Tm3Mn3B (I41/amd)

The starting structure is that of Ta3Co3C (Fd-3m), with Ta replaced by Tm, Co replaced by Mn, and C replaced by B.

Method
VASP relaxed the atoms and the lattice in PBE, with PBE PAW potentials (B, Mn_pv, Tm_3), a 520 eV cutoff, Gaussian smearing of 0.1 eV and 4×4×4 k-points along the computed cell's own vectors. The spins are collinear and spin–orbit coupling is left out, so no moment has an orbital part. An atom's moment is the part within a sphere round it, so the atoms' moments needn't add up to the cell's. In a test, such moments on V to Ni lay typically 0.2 to 0.4 μB from measured ordered moments. In a test, a search of spin orders like the one below ended with antiparallel spins for three in four known antiferromagnets, and with parallel ones for seven in eight ferromagnets.

Computing times, on virtual CPUs of a shared Intel Xeon server
Method | k-points | Work | Runs | Total CPU time
PBE (VASP) | 4×4×4 | 1 cell of 28 atoms, relaxed | 10 | 19 h
A total includes any relaxation, mostly from another method's geometry, and further runs for band edges, spin states, other properties or references, whose cells and meshes can differ.

The 4f electrons of Tm are frozen in the core, as in Tm³⁺, so no computed moment includes theirs. By Hund's rules the free ion has 7 μB, from spin and orbit together, and a crystal's field can lower that. The PBE formation energy is against the pure elements, each relaxed by the same method, and has no fitted corrections. In a test on known compounds, such values lay typically 0.05 eV per atom from measured enthalpies, and over 0.18 in one case of ten.

Structure
The crystal is tetragonal (I41/amd). Its 28-atom cell in POSCAR format:
Tm3Mn3B
1.0
0 6.4184 6.5571
6.4184 0 6.5571
6.4184 6.4184 0
B Mn Tm
4 12 12
Direct
0.625 0.625 0.625
0.625 0.625 0.125
0.125 0.625 0.625
0.625 0.125 0.625
0.125 0.125 0.125
0.3187 0.3187 0.0388
0.0388 0.3238 0.3187
0.9262 0.2112 0.9313
0.2112 0.9262 0.9313
0.9313 0.9313 0.9262
0.9313 0.9313 0.2112
0.3238 0.0388 0.3187
0.625 0.125 0.125
0.125 0.125 0.625
0.125 0.625 0.125
0.3187 0.3187 0.3238
0.7061 0.2939 0.7061
0.2939 0.7061 0.2939
0.5439 0.9561 0.5439
0.5439 0.9561 0.9561
0.9561 0.5439 0.5439
0.9561 0.5439 0.9561
0.292 0.292 0.708
0.542 0.542 0.958
0.708 0.708 0.292
0.7061 0.2939 0.2939
0.958 0.958 0.542
0.2939 0.7061 0.7061

Spin moments in μB, without the 4f electrons of Tm, in the same order of atoms:
PBE: −0.01 −0.01 0.01 0.01 3.02 3.09 −3.09 −3.09 −3.09 3.09 3.09 −3.09 −3.01 3.02 −3.01 3.09 0.00 0.00 0.00 0.00 0.00 0.00 −0.12 0.11 0.11 0.00 −0.12 0.00

Results
Net spin moment of the 28-atom cell, without the 4f electrons of Tm: PBE gives 0.00 μB
Formation energy: PBE gives 0.092 eV/atom
Volume: PBE gives 19.29 Å³ per atom

In PBE the state given has antiparallel spins that cancel, and no gap or one of under 0.1 eV. Its spins started with sizes of 4 μB on Mn. The crystal was first relaxed from a start with parallel spins, and two other patterns of signs were then tried at that geometry. The lower lay 56 meV per atom of Mn below the first state, so it was relaxed in its turn and is the one given. The first had parallel spins, with a net moment of 27.68 μB for this cell. An order that wasn't tried may lie lower. The relaxation kept the symmetry of the atoms and their starting spins. Any distortions of under 0.02 Å were then averaged out. The crystal started in the space group Fd-3m and ended in I41/amd. That change may belong to this one state at 0 K, and need not be seen in a sample.

As the formation energy is positive, the crystal is unstable against its elements in this method.